Trigonal SrNiAuGa from first principles

SrNiAuGa was built from SrNiCuGa (R3m) by replacing Cu by Au.

Our DFT code relaxed the cell in r2SCAN, with our DFT code's soft PAW datasets, plane waves to 500 eV, Gaussian smearing of 0.1 eV. A copy was also relaxed with the hybrid HSE06 (our DFT code), PBEsol (our DFT code) and the machine-learned potential MACE-MPA-0.

Computing times, on virtual CPUs of a shared Intel Xeon server
Method | k-points | One run
r2SCAN (our DFT code) | 10×10×10 | 2.5 min on 1 CPU
r2SCAN (VASP) | 10×10×10 | not given
PBEsol (our DFT code) | 10×10×10 | 90 s on 1 CPU
r2SCAN+rVV10 (our DFT code) | 10×10×10 | 77 s on 1 CPU
HSE03 (our DFT code) | 8×8×8 | 2.1 min on 4 CPUs
HSE06 (our DFT code) | 8×8×8 | 2.1 min on 4 CPUs
MACE-MPA-0 | n/a | under 1 s on 1 CPU
One run is the wall time to compute the 4-atom cell from scratch, at fixed geometry with those k-points, plus any analysis of its bands, orbitals and charges, which differs between methods.

The properties listed below are for a state with no moment on Ni. The Fermi velocity is from interpolated bands, which at times puts it 10 to 20% too low. HSE06 tends to make a metal's bands too wide and its moments too large, so a GGA is often nearer to measurement. The density of states is a broadened average over interpolated bands, and can be 20% or more from the value at the Fermi level itself.

The crystal is trigonal (R3m). Its primitive cell in extended XYZ format, in Å:
4
Lattice="2.1604 3.7419 0 -2.1604 3.7419 0 0 -2.4946 5.3414" pbc="T T T"
Ni 0 4.989 2.301
Au 0 0 3.166
Ga 0 2.495 2.431
Sr 0 0 0.004

At 0 K, r2SCAN finds no imaginary vibration at the zone centre.

Property | Method and value
Formation energy (eV/atom) | r2SCAN gives −0.470, HSE06 gives −0.446, PBEsol gives −0.447, MACE-MPA-0 gives −0.455
Volume per atom (Å³) | r2SCAN gives 21.59, HSE06 gives 21.87, PBEsol gives 21.09, MACE-MPA-0 gives 22.36
Bulk modulus (GPa) | MACE-MPA-0 gives 51
Density of states at E_F (states/eV per atom) | r2SCAN gives 0.50, HSE06 gives 0.45, PBEsol gives 0.52
Shear modulus (GPa) | MACE-MPA-0 gives 22
Debye temperature from elasticity (K) | MACE-MPA-0 gives 202
Highest phonon at Γ (cm⁻¹) | r2SCAN gives 211, HSE06 gives 202, PBEsol gives 216, MACE-MPA-0 gives 175
Mean Fermi velocity (10⁵ m/s) | r2SCAN gives 6.3, HSE06 gives 7.3, PBEsol gives 6.1

It has no band gap in r2SCAN. It has none in HSE03 or HSE06 either.